Crystal record: Zr5Ge (P-62m)

This crystal was built from Ti5Ge (P-62m) by replacing Ti by Zr.

How was it computed?
The geometry is from r2SCAN (our DFT code, 500 eV cutoff) under symmetry constraints. Single-point runs followed with the hybrid HSE06 (our DFT code). Values from PBEsol (our DFT code) follow a separate relaxation.

Computing times, on virtual CPUs of a shared AMD EPYC server
Method | k-points | One run
r2SCAN (our DFT code) | 9×9×8 | 52 s on 1 CPU
r2SCAN (GPAW) | 9×9×8 | not given
PBEsol (our DFT code) | 9×9×8 | 41 s on 1 CPU
OFR2 (VASP) | 9×9×8 | not given
r2SCAN+rVV10 (our DFT code) | 9×9×8 | 36 s on 1 CPU
HISS (our DFT code) | 7×7×7 | 1.7 min on 6 CPUs
HSE06 (our DFT code) | 7×7×7 | 1.8 min on 6 CPUs
RPA@r2SCAN (VASP) | n/a | not given
One run is the wall time to compute the 6-atom cell from scratch, at fixed geometry with those k-points, plus any analysis of its bands, orbitals and charges, which differs between methods. The RPA's time for a cell covers about twenty starts of its program, on the primitive cell and several k-meshes, which count as one run.

A machine-learned potential finds that this structure, once disturbed, distorts and gains at least 27 meV per atom. HSE06 tends to make a metal's bands too wide and its moments too large, so a GGA is often nearer to measurement. The density of states is a broadened average over interpolated bands, and can be 20% or more from the value at the Fermi level itself.

What does the calculation predict?
Property | r2SCAN | HSE06 | PBEsol
Formation energy (eV/atom) | −0.185 | n/a | −0.205
Volume per atom (Å³) | 21.70 | n/a | 20.90
Bulk modulus (GPa) | n/a | n/a | 107
Density of states at E_F (states/eV per atom) | 0.90 | 0.71 | 1.00
Shear modulus (GPa) | n/a | n/a | 40

It has no band gap in r2SCAN, and the states at the Fermi level are mainly Zr d. It has none in HISS or HSE06 either. The machine-learned potential MACE-MPA-0 disagrees on the shear modulus, giving 19 GPa.

What is known of its stability?
At 0 K, PBEsol finds no imaginary vibration at the zone centre, though the machine-learned potential MACE-MPA-0 finds it unstable, with imaginary vibration in a supercell of 48 atoms (down to 61i cm⁻¹). The RPA's numerical error is about 5 meV per atom in a crystal with a clear gap and 15 in one without, or at times three times that, so it doesn't resolve smaller differences. In RPA@r2SCAN (VASP), at the r2SCAN geometry, this crystal's formation energy from the elements is −0.174 eV/atom.

Where are the atoms?
The crystal is hexagonal (P-62m). Its primitive cell in POSCAR format:
Zr5Ge
1.0
5.5016 0 0
-2.7508 4.7645 0
0 0 4.9679
Zr Ge
5 1
Direct
0.3333 0.6667 0
0.6667 0.3333 0
0.3104 0 0.5
0.6896 0.6896 0.5
0 0.3104 0.5
0 0 0